Relaxed structures: SnGeSiN4

One point defect at a time was put into SnGeSiN4: Sn-on-Ge antisite (site 1 of 2); Si-on-Sn antisite (site 1 of 2); Ge-on-Sn antisite (site 1 of 2). The perfect cell has 28 atoms. Its lattice was held, and the atoms relaxed.

SnGeSiN4 (Pm), relaxed in PBEsol:
{"group": "Pm", "cell": {"a": 8.008, "b": 3.127, "c": 8.048, "beta": 117.34}, "sites": [["Ge", "1a", 0.1502, 0, 0.7629], ["Ge", "1a", 0.5939, 0, 0.8289], ["N", "1a", 0.2712, 0, 0.0172], ["N", "1a", 0.3362, 0, 0.6916], ["N", "1a", 0.7067, 0, 0.6667], ["N", "1a", 0.9492, 0, 0.2622], ["N", "1b", 0.0088, 0.5, 0.6832], ["N", "1b", 0.3705, 0.5, 0.3808], ["N", "1b", 0.6612, 0.5, 0.9813], ["N", "1b", 0.7001, 0.5, 0.3461], ["Si", "1b", 0.7615, 0.5, 0.5863], ["Si", "1b", 0.8296, 0.5, 0.2229], ["Sn", "1a", 0.237, 0, 0.4112], ["Sn", "1b", 0.4238, 0.5, 0.1585]]}

A neutral Sn-on-Ge antisite (site 1 of 2) in SnGeSiN4 (Pm), 28-atom cell, relaxed in PBEsol:
28
Lattice="0 -6.2535 0 8.3477 0 -0.0227 4.154 3.1268 6.8458" pbc="T T T"
N 5.679 -3.127 0.233
N 5.736 0 0.273
Si 5.536 -4.66 1.155
Si 5.536 -1.593 1.155
N 1.258 0 1.506
N 1.168 -3.127 1.739
Sn 2.423 -4.677 1.819
Sn 2.423 -1.576 1.819
N 6.933 -4.572 2.204
N 6.933 -1.682 2.204
N 4.332 -4.689 2.438
N 4.332 -1.565 2.438
Sn 7.918 0 2.545
Ge 7.938 -3.127 2.646
Si 4.411 -1.567 4.167
Si 4.411 1.567 4.167
N 8.451 -3.127 4.405
N 8.521 0 4.441
N 5.08 -3.127 4.715
N 11.051 -1.567 4.667
N 5.1 0 4.702
N 11.051 1.567 4.667
Ge 10.107 -3.127 5.227
Ge 10.143 0 5.24
Sn 6.882 -3.127 5.698
Sn 6.929 0 5.662
N 7.371 -1.553 6.797
N 7.371 1.553 6.797

A neutral Si-on-Sn antisite (site 1 of 2) in SnGeSiN4 (Pm), 28-atom cell, relaxed in PBEsol:
28
Lattice="0 -6.2535 0 8.3477 0 -0.0227 4.154 3.1268 6.8458" pbc="T T T"
N 5.698 -3.127 0.291
N 5.678 0 0.263
Si 5.67 -4.691 1.214
Si 5.67 -1.563 1.214
Sn 2.452 -4.68 1.693
Sn 2.452 -1.574 1.693
N 1.274 -3.127 1.884
N 1.3 0 2.028
N 7.111 -4.689 2.207
N 7.111 -1.564 2.207
N 4.356 -4.725 2.38
N 4.356 -1.528 2.38
Ge 8.025 -3.127 2.659
Ge 7.979 0 2.741
Si 4.423 -1.536 4.133
Si 4.423 1.536 4.133
N 8.514 -3.127 4.42
N 5.063 -3.127 4.61
N 8.264 0 4.561
N 11.07 -1.526 4.709
N 5.273 0 4.653
N 11.07 1.526 4.709
Ge 10.177 -3.127 5.223
Ge 10.04 0 5.239
Sn 6.876 -3.127 5.568
Si 6.824 0 5.598
N 6.938 -1.407 6.556
N 6.938 1.407 6.556

A neutral Ge-on-Sn antisite (site 1 of 2) in SnGeSiN4 (Pm), 28-atom cell, relaxed in PBEsol:
28
Lattice="0 -6.2535 0 8.3477 0 -0.0227 4.154 3.1268 6.8458" pbc="T T T"
N 5.71 -3.127 0.286
N 5.69 0 0.264
Si 5.649 -4.691 1.209
Si 5.649 -1.563 1.209
Sn 2.435 -4.68 1.739
Sn 2.435 -1.574 1.739
N 1.22 -3.127 1.779
N 1.251 0 1.922
N 7.082 -4.69 2.22
N 7.082 -1.563 2.22
N 4.35 -4.714 2.395
N 4.35 -1.539 2.395
Ge 8.006 -3.127 2.643
Ge 7.972 0 2.711
Si 4.411 -1.545 4.14
Si 4.411 1.545 4.14
N 8.504 -3.127 4.398
N 8.341 0 4.506
N 5.058 -3.127 4.639
N 11.053 -1.538 4.685
N 5.197 0 4.668
N 11.053 1.538 4.685
Ge 10.152 -3.127 5.225
Ge 10.063 0 5.24
Sn 6.881 -3.127 5.579
Ge 6.851 0 5.624
N 7.083 -1.47 6.633
N 7.083 1.47 6.633
